Relaxed structures: ScNiSb

One point defect at a time was put into ScNiSb: Sc vacancy; Ni vacancy; Sb interstitial. The perfect cell has 24 atoms. Its lattice was held, and the atoms relaxed.

A neutral Sc vacancy in ScNiSb (F-43m), 24-atom cell, relaxed in r2SCAN (VASP):
{"group": "F-43m", "cell": {"a": 12.168}, "sites": [["Ni", "16e", 0.1242, 0.1242, 0.8758], ["Ni", "16e", 0.1255, 0.1255, 0.3745], ["Sb", "4a", 0, 0, 0], ["Sb", "4b", 0, 0, 0.5], ["Sb", "24g", 0.0038, 0.25, 0.75], ["Sc", "4c", 0.25, 0.25, 0.25], ["Sc", "24f", 0, 0, 0.2514]]}

A neutral Sc vacancy in ScNiSb (F-43m), 24-atom cell, relaxed in PBEsol (VASP):
{"group": "F-43m", "cell": {"a": 12.072}, "sites": [["Ni", "16e", 0.1243, 0.1243, 0.8757], ["Ni", "16e", 0.1255, 0.1255, 0.3745], ["Sb", "4a", 0, 0, 0], ["Sb", "4b", 0, 0, 0.5], ["Sb", "24g", 0.0041, 0.25, 0.75], ["Sc", "4c", 0.25, 0.25, 0.25], ["Sc", "24f", 0, 0, 0.2512]]}

A neutral Ni vacancy in ScNiSb (F-43m), 24-atom cell, relaxed in r2SCAN (VASP):
{"group": "F-43m", "cell": {"a": 12.168}, "sites": [["Ni", "4b", 0, 0, 0.5], ["Ni", "24g", 0.0021, 0.25, 0.75], ["Sb", "16e", 0.1261, 0.1261, 0.6261], ["Sb", "16e", 0.1266, 0.1266, 0.1266], ["Sc", "16e", 0.12, 0.12, 0.88], ["Sc", "16e", 0.1245, 0.1245, 0.3755]]}

A neutral Ni vacancy in ScNiSb (F-43m), 24-atom cell, relaxed in PBEsol (VASP):
{"group": "F-43m", "cell": {"a": 12.072}, "sites": [["Ni", "4b", 0, 0, 0.5], ["Ni", "24g", 0.0018, 0.25, 0.75], ["Sb", "16e", 0.1261, 0.1261, 0.6261], ["Sb", "16e", 0.1265, 0.1265, 0.1265], ["Sc", "16e", 0.1198, 0.1198, 0.8802], ["Sc", "16e", 0.1244, 0.1244, 0.3756]]}

A neutral Sb interstitial in ScNiSb (F-43m), 24-atom cell, relaxed in r2SCAN (VASP):
{"group": "F-43m", "cell": {"a": 12.168}, "sites": [["Ni", "4a", 0, 0, 0], ["Ni", "4b", 0, 0, 0.5], ["Ni", "24g", 0.0036, 0.25, 0.75], ["Sb", "4d", 0.25, 0.25, 0.75], ["Sb", "16e", 0.1147, 0.1147, 0.6147], ["Sb", "16e", 0.1268, 0.1268, 0.1268], ["Sc", "16e", 0.1189, 0.1189, 0.8811], ["Sc", "16e", 0.1299, 0.1299, 0.3701]]}

A neutral Sb interstitial in ScNiSb (F-43m), 24-atom cell, relaxed in PBEsol (VASP):
{"group": "F-43m", "cell": {"a": 12.072}, "sites": [["Ni", "4a", 0, 0, 0], ["Ni", "4b", 0, 0, 0.5], ["Ni", "24g", 0.0044, 0.25, 0.75], ["Sb", "4d", 0.25, 0.25, 0.75], ["Sb", "16e", 0.1146, 0.1146, 0.6146], ["Sb", "16e", 0.1269, 0.1269, 0.1269], ["Sc", "16e", 0.1187, 0.1187, 0.8813], ["Sc", "16e", 0.1302, 0.1302, 0.3698]]}
